HfMo3C2N2 (C2/m)

The starting structure is that of MoN (P6_3/mmc), with 1/4 of the Mo replaced by Hf and 1/2 of the N replaced by C in one ordered arrangement.

How was it computed?
We optimised the atoms and lattice with plane-wave r2SCAN in our DFT code, keeping the symmetry. For comparison we relaxed it with the hybrid HSE06 (our DFT code), PBEsol (our DFT code) and the machine-learned potential PET-OMat-S.

Computing times, on virtual CPUs of a shared Intel Xeon server
Method | k-points | One run
r2SCAN (our DFT code) | 12×8×12 | 5 min on 2 CPUs
r2SCAN (VASP) | 12×8×12 | not given
PBEsol (our DFT code) | 12×8×12 | 2.8 min on 2 CPUs
r2SCAN (our DFT code, second run) | 12×8×12 | 6.5 min on 2 CPUs
MS-PBEl (VASP) | 12×8×12 | not given
HSE06 (our DFT code) | 10×7×10 | 2.2 min on 8 CPUs
HISS (our DFT code) | 10×7×10 | 2.8 min on 8 CPUs
PET-OMat-S | n/a | under 1 s on 1 CPU
PBEsol+DMFT (w2dynamics) | 12×8×12 | not given
One run is the wall time to compute the 8-atom cell from scratch, at fixed geometry with those k-points, plus any analysis of its bands, orbitals and charges, which differs between methods. DMFT's k-points and times are for primitive cells, which can have fewer atoms, and one run covers its bands and all the iterations of its loop.

The formation energy's elemental references include diamond-cubic C. HSE06 tends to make a metal's bands too wide and its moments too large, so a GGA is often nearer to measurement. The density of states is a broadened average over interpolated bands, and can be 20% or more from the value at the Fermi level itself.

What does the calculation predict?
Method | Formation energy (eV/atom) | Volume per atom (Å³) | Bulk modulus (GPa) | Density of states at E_F (states/eV per atom)
r2SCAN | −0.499 | 10.79 | n/a | 0.22
HSE06 | −0.405 | 10.62 | n/a | 0.12
PBEsol | −0.521 | 10.54 | n/a | 0.29
PET-OMat-S | −0.452 | 10.90 | 281 | n/a

It has no band gap in r2SCAN, and the states at the Fermi level are mainly Mo d. It has none in HSE06 or HISS either. Dynamical mean-field theory (PBEsol+DMFT in w2dynamics; U = 3.7 eV and J = 0.53 eV on Mo d; a static U of 6 eV on N p) describes the paramagnet at 600 K. Such results depend on U and J, and some true Mott insulators stay metals. The paramagnet is a Fermi liquid. It has a mass enhancement of 1.1 and no large unscreened d moment.

What is known of its stability?
At 0 K, PET-OMat-S finds no imaginary vibration in a supercell of 32 atoms.

Where are the atoms?
The crystal is monoclinic (C2/m). Its primitive cell in extended XYZ format, in Å:
8
Lattice="0 2.9748 0 -2.0434 0 4.6852 4.1842 -1.4874 4.6068" pbc="T T T"
C -0.013 0 3.64
C 2.153 1.487 5.652
N 1.148 0 7.938
N 0.993 1.487 1.354
Mo 1.519 1.487 3.581
Mo 0.622 0 5.711
Mo -1.022 1.487 2.343
Hf 0 0 0